Relaxed structures: Pb2SnSe2Te

In Pb2SnSe2Te, a fraction x of the Pb atoms was replaced by Cd. Every composition used one cell of 12 atoms with 4 of these sites, and the atoms and the lattice relaxed.

Pb2SnSe2Te (Immm), relaxed in HSE06 (our DFT code):
{"group": "Immm", "cell": {"a": 4.404, "b": 6.242, "c": 13.223}, "sites": [["Pb", "4i", 0, 0, 0.3225], ["Se", "4j", 0, 0.5, 0.3411], ["Sn", "2a", 0, 0, 0], ["Te", "2d", 0, 0.5, 0]]}

Pb2SnSe2Te (Immm), relaxed in HSE12s (our DFT code):
{"group": "Immm", "cell": {"a": 4.399, "b": 6.235, "c": 13.21}, "sites": [["Pb", "4i", 0, 0, 0.3225], ["Se", "4j", 0, 0.5, 0.3412], ["Sn", "2a", 0, 0, 0], ["Te", "2d", 0, 0.5, 0]]}

Pb2SnSe2Te (started in Immm), relaxed in LDA (CP2K):
{"group": "C2/m", "cell": {"a": 7.453, "b": 12.902, "c": 4.299, "beta": 125.19}, "sites": [["Pb", "4g", 0, 0.3218, 0], ["Se", "4h", 0, 0.1588, 0.5], ["Sn", "2a", 0, 0, 0], ["Te", "2d", 0, 0.5, 0.5]]}

CdPb3Sn2Se4Te2 (C2), relaxed in PBEsol (our DFT code) (doubtful: it relaxed to a cell whose proportions differ from the given one's by over 8%):
{"group": "C2", "cell": {"a": 7.491, "b": 12.834, "c": 7.524, "beta": 109.81}, "sites": [["Cd", "2a", 0, 0.6804, 0], ["Pb", "2a", 0, 0.32, 0], ["Pb", "2b", 0, 0.1775, 0.5], ["Pb", "2b", 0, 0.8255, 0.5], ["Se", "4c", 0.2329, 0.8321, 0.2332], ["Se", "4c", 0.2385, 0.6578, 0.7474], ["Sn", "2a", 0, 0.9978, 0], ["Sn", "2b", 0, 0.5025, 0.5], ["Te", "4c", 0.2373, 0.5082, 0.2376]]}

CdPb3Sn2Se4Te2 (C2), relaxed in HSE06 (our DFT code):
{"group": "C2", "cell": {"a": 7.603, "b": 12.976, "c": 7.642, "beta": 109.79}, "sites": [["Cd", "2a", 0, 0.6794, 0], ["Pb", "2a", 0, 0.3222, 0], ["Pb", "2b", 0, 0.176, 0.5], ["Pb", "2b", 0, 0.824, 0.5], ["Se", "4c", 0.2286, 0.8297, 0.228], ["Se", "4c", 0.2384, 0.6597, 0.7405], ["Sn", "2a", 0, 0.9915, 0], ["Sn", "2b", 0, 0.5107, 0.5], ["Te", "4c", 0.2366, 0.5087, 0.2364]]}

CdPb3Sn2Se4Te2 (C2), relaxed in HSE12s (our DFT code):
{"group": "C2", "cell": {"a": 7.598, "b": 12.969, "c": 7.636, "beta": 109.76}, "sites": [["Cd", "2a", 0, 0.6791, 0], ["Pb", "2a", 0, 0.3224, 0], ["Pb", "2b", 0, 0.1758, 0.5], ["Pb", "2b", 0, 0.8239, 0.5], ["Se", "4c", 0.2282, 0.8297, 0.2276], ["Se", "4c", 0.2381, 0.6599, 0.7399], ["Sn", "2a", 0, 0.9907, 0], ["Sn", "2b", 0, 0.5115, 0.5], ["Te", "4c", 0.2369, 0.5086, 0.2367]]}

CdPbSnSe2Te (Imm2), relaxed in r2SCAN (our DFT code):
{"group": "Imm2", "cell": {"a": 4.27, "b": 6.217, "c": 12.864}, "sites": [["Cd", "2b", 0, 0.5, 0.3193], ["Pb", "2b", 0, 0.5, 0.6751], ["Se", "2a", 0, 0, 0.3433], ["Se", "2a", 0, 0, 0.6793], ["Sn", "2b", 0, 0.5, 0.9962], ["Te", "2a", 0, 0, 0.9868]]}

CdPbSnSe2Te (started in Imm2), relaxed in PBEsol (our DFT code) (doubtful: it relaxed to a cell whose proportions differ from the given one's by over 8%):
{"group": "C2", "cell": {"a": 7.447, "b": 12.635, "c": 4.237, "beta": 124.64}, "sites": [["Cd", "2a", 0, 0.68, 0], ["Pb", "2a", 0, 0.3237, 0], ["Se", "2b", 0, 0.1572, 0.5], ["Se", "2b", 0, 0.8239, 0.5], ["Sn", "2a", 0, 0.0005, 0], ["Te", "2b", 0, 0.5146, 0.5]]}

CdPbSnSe2Te (Imm2), relaxed in HSE06 (our DFT code):
{"group": "Imm2", "cell": {"a": 4.267, "b": 6.215, "c": 12.846}, "sites": [["Cd", "2a", 0, 0, 0.681], ["Pb", "2a", 0, 0, 0.3249], ["Se", "2b", 0, 0.5, 0.3204], ["Se", "2b", 0, 0.5, 0.6566], ["Sn", "2a", 0, 0, 0.0039], ["Te", "2b", 0, 0.5, 0.0131]]}

CdPbSnSe2Te (Imm2), relaxed in HSE12s (our DFT code):
{"group": "Imm2", "cell": {"a": 4.264, "b": 6.208, "c": 12.845}, "sites": [["Cd", "2a", 0, 0, 0.6812], ["Pb", "2a", 0, 0, 0.3251], ["Se", "2b", 0, 0.5, 0.3202], ["Se", "2b", 0, 0.5, 0.6564], ["Sn", "2a", 0, 0, 0.0044], ["Te", "2b", 0, 0.5, 0.0126]]}

CdPbSnSe2Te (started in Imm2), relaxed in LDA (CP2K):
{"group": "C2", "cell": {"a": 7.367, "b": 12.512, "c": 4.207, "beta": 124.81}, "sites": [["Cd", "2b", 0, 0.6798, 0.5], ["Pb", "2b", 0, 0.3234, 0.5], ["Se", "2a", 0, 0.1584, 0], ["Se", "2a", 0, 0.8255, 0], ["Sn", "2b", 0, 0.0007, 0.5], ["Te", "2a", 0, 0.5122, 0]]}

Cd3PbSn2Se4Te2 (C2), unstable to distortion according to a learned potential, relaxed in PBEsol (our DFT code) (doubtful: it relaxed to a cell whose proportions differ from the given one's by over 8%):
{"group": "C2", "cell": {"a": 7.357, "b": 12.46, "c": 7.349, "beta": 110.8}, "sites": [["Cd", "2a", 0, 0.3264, 0], ["Cd", "2b", 0, 0.1763, 0.5], ["Cd", "2b", 0, 0.8173, 0.5], ["Pb", "2a", 0, 0.6742, 0], ["Se", "4c", 0.2345, 0.3357, 0.7445], ["Se", "4c", 0.2404, 0.1748, 0.2541], ["Sn", "2a", 0, 0.997, 0], ["Sn", "2b", 0, 0.5017, 0.5], ["Te", "4c", 0.2374, 0.9931, 0.7372]]}

Cd3PbSn2Se4Te2 (C2), unstable to distortion according to a learned potential, relaxed in HSE06 (our DFT code):
{"group": "C2", "cell": {"a": 7.461, "b": 12.624, "c": 7.443, "beta": 111.19}, "sites": [["Cd", "2a", 0, 0.3244, 0], ["Cd", "2b", 0, 0.1763, 0.5], ["Cd", "2b", 0, 0.8171, 0.5], ["Pb", "2a", 0, 0.6737, 0], ["Se", "4c", 0.2343, 0.3358, 0.7447], ["Se", "4c", 0.2411, 0.1771, 0.2533], ["Sn", "2a", 0, 0.9971, 0], ["Sn", "2b", 0, 0.4981, 0.5], ["Te", "4c", 0.2373, 0.9937, 0.7373]]}

Cd3PbSn2Se4Te2 (C2), unstable to distortion according to a learned potential, relaxed in HSE12s (our DFT code):
{"group": "C2", "cell": {"a": 7.454, "b": 12.623, "c": 7.436, "beta": 111.15}, "sites": [["Cd", "2a", 0, 0.324, 0], ["Cd", "2b", 0, 0.1765, 0.5], ["Cd", "2b", 0, 0.8171, 0.5], ["Pb", "2a", 0, 0.6737, 0], ["Se", "4c", 0.235, 0.336, 0.7443], ["Se", "4c", 0.241, 0.1771, 0.2531], ["Sn", "2a", 0, 0.9974, 0], ["Sn", "2b", 0, 0.4973, 0.5], ["Te", "4c", 0.2378, 0.994, 0.7378]]}

Cd2SnSe2Te (C2/m), relaxed in r2SCAN (our DFT code):
{"group": "C2/m", "cell": {"a": 7.349, "b": 12.417, "c": 4.161, "beta": 124.45}, "sites": [["Cd", "4g", 0, 0.3231, 0], ["Se", "4h", 0, 0.172, 0.5], ["Sn", "2a", 0, 0, 0], ["Te", "2d", 0, 0.5, 0.5]]}

Cd2SnSe2Te (C2/m), relaxed in PBEsol (our DFT code) (doubtful: it relaxed to a cell whose proportions differ from the given one's by over 8%):
{"group": "C2/m", "cell": {"a": 7.259, "b": 12.25, "c": 4.128, "beta": 124.62}, "sites": [["Cd", "4g", 0, 0.3236, 0], ["Se", "4h", 0, 0.1715, 0.5], ["Sn", "2a", 0, 0, 0], ["Te", "2d", 0, 0.5, 0.5]]}

Cd2SnSe2Te (C2/m), relaxed in HSE06 (our DFT code):
{"group": "C2/m", "cell": {"a": 7.357, "b": 12.405, "c": 4.158, "beta": 124.37}, "sites": [["Cd", "4g", 0, 0.3228, 0], ["Se", "4h", 0, 0.1724, 0.5], ["Sn", "2a", 0, 0, 0], ["Te", "2d", 0, 0.5, 0.5]]}

Cd2SnSe2Te (C2/m), relaxed in HSE12s (our DFT code):
{"group": "C2/m", "cell": {"a": 7.35, "b": 12.406, "c": 4.156, "beta": 124.4}, "sites": [["Cd", "4g", 0, 0.3226, 0], ["Se", "4h", 0, 0.1722, 0.5], ["Sn", "2a", 0, 0, 0], ["Te", "2d", 0, 0.5, 0.5]]}

Cd2SnSe2Te (C2/m), relaxed in LDA (CP2K):
{"group": "C2/m", "cell": {"a": 7.199, "b": 12.187, "c": 4.105, "beta": 124.72}, "sites": [["Cd", "4g", 0, 0.3241, 0], ["Se", "4h", 0, 0.1706, 0.5], ["Sn", "2a", 0, 0, 0], ["Te", "2d", 0, 0.5, 0.5]]}
